Relaxed structures: TiNb2Pt

One point defect at a time was put into TiNb2Pt: Ti vacancy; Nb-on-Ti antisite. The perfect cell has 32 atoms. Its lattice was held, and the atoms relaxed.

A neutral Ti vacancy in TiNb2Pt (P42/mmc), 32-atom cell, relaxed in r2SCAN:
{"group": "I-4m2", "cell": {"a": 10.261, "c": 10.241}, "sites": [["Nb", "16j", 0.1243, 0.2516, 0.1218], ["Nb", "16j", 0.125, 0.2465, 0.6259], ["Pt", "8i", 0, 0.2469, 0.3742], ["Pt", "8i", 0, 0.2537, 0.8748], ["Ti", "2b", 0, 0, 0.5], ["Ti", "2c", 0, 0.5, 0.25], ["Ti", "2d", 0, 0.5, 0.75], ["Ti", "4e", 0, 0, 0.2263], ["Ti", "4f", 0, 0.5, 0.0014]]}

A neutral Ti vacancy in TiNb2Pt (P42/mmc), 32-atom cell, relaxed in PBEsol:
{"group": "I-4m2", "cell": {"a": 10.197, "c": 10.138}, "sites": [["Nb", "16j", 0.1245, 0.2514, 0.122], ["Nb", "16j", 0.1247, 0.2465, 0.6257], ["Pt", "8i", 0, 0.2474, 0.3738], ["Pt", "8i", 0, 0.2541, 0.8751], ["Ti", "2b", 0, 0, 0.5], ["Ti", "2c", 0, 0.5, 0.25], ["Ti", "2d", 0, 0.5, 0.75], ["Ti", "4e", 0, 0, 0.2253], ["Ti", "4f", 0, 0.5, 0.0016]]}

A neutral Nb-on-Ti antisite in TiNb2Pt (P42/mmc), 32-atom cell, relaxed in r2SCAN:
{"group": "I-4m2", "cell": {"a": 10.261, "c": 10.241}, "sites": [["Nb", "2a", 0, 0, 0], ["Nb", "16j", 0.1244, 0.25, 0.625], ["Nb", "16j", 0.1249, 0.2508, 0.1252], ["Pt", "8i", 0, 0.249, 0.3748], ["Pt", "8i", 0, 0.2518, 0.874], ["Ti", "2b", 0, 0, 0.5], ["Ti", "2c", 0, 0.5, 0.25], ["Ti", "2d", 0, 0.5, 0.75], ["Ti", "4e", 0, 0, 0.2488], ["Ti", "4f", 0, 0.5, 0.0003]]}

A neutral Nb-on-Ti antisite in TiNb2Pt (P42/mmc), 32-atom cell, relaxed in PBEsol:
{"group": "I-4m2", "cell": {"a": 10.197, "c": 10.138}, "sites": [["Nb", "2a", 0, 0, 0], ["Nb", "16j", 0.1245, 0.2501, 0.625], ["Nb", "16j", 0.1249, 0.2506, 0.1252], ["Pt", "8i", 0, 0.2491, 0.3748], ["Pt", "8i", 0, 0.2518, 0.874], ["Ti", "2b", 0, 0, 0.5], ["Ti", "2c", 0, 0.5, 0.25], ["Ti", "2d", 0, 0.5, 0.75], ["Ti", "4e", 0, 0, 0.2494], ["Ti", "4f", 0, 0.5, 0.0003]]}
